Relaxed structures: V5Se4

Hydrostatic pressure was applied to V5Se4. The atoms and the lattice relaxed at each pressure.

V5Se4 (I4/m), at 4 GPa, relaxed in r2SCAN (VASP):
{"group": "I4/m", "cell": {"a": 9.186, "c": 3.295}, "sites": [["Se", "8h", 0.0626, 0.2789, 0], ["V", "2a", 0, 0, 0], ["V", "8h", 0.1187, 0.8071, 0.5]]}

V5Se4 (I4/m), at 4 GPa, relaxed in PBEsol (VASP):
{"group": "I4/m", "cell": {"a": 9.11, "c": 3.235}, "sites": [["Se", "8h", 0.0597, 0.2803, 0], ["V", "2a", 0, 0, 0], ["V", "8h", 0.1213, 0.8056, 0.5]]}

V5Se4 (I4/m), at 8 GPa, relaxed in r2SCAN (VASP):
{"group": "I4/m", "cell": {"a": 9.106, "c": 3.26}, "sites": [["Se", "8h", 0.0609, 0.2806, 0], ["V", "2a", 0, 0, 0], ["V", "8h", 0.1201, 0.8065, 0.5]]}

V5Se4 (I4/m), at 8 GPa, relaxed in PBEsol (VASP):
{"group": "I4/m", "cell": {"a": 9.037, "c": 3.204}, "sites": [["Se", "8h", 0.0585, 0.2819, 0], ["V", "2a", 0, 0, 0], ["V", "8h", 0.1224, 0.8053, 0.5]]}

V5Se4 (I4/m), at 12 GPa, relaxed in r2SCAN (VASP):
{"group": "I4/m", "cell": {"a": 9.037, "c": 3.229}, "sites": [["Se", "8h", 0.0596, 0.282, 0], ["V", "2a", 0, 0, 0], ["V", "8h", 0.1212, 0.806, 0.5]]}

V5Se4 (I4/m), at 12 GPa, relaxed in PBEsol (VASP):
{"group": "I4/m", "cell": {"a": 8.968, "c": 3.178}, "sites": [["Se", "8h", 0.0574, 0.2835, 0], ["V", "2a", 0, 0, 0], ["V", "8h", 0.1232, 0.8052, 0.5]]}
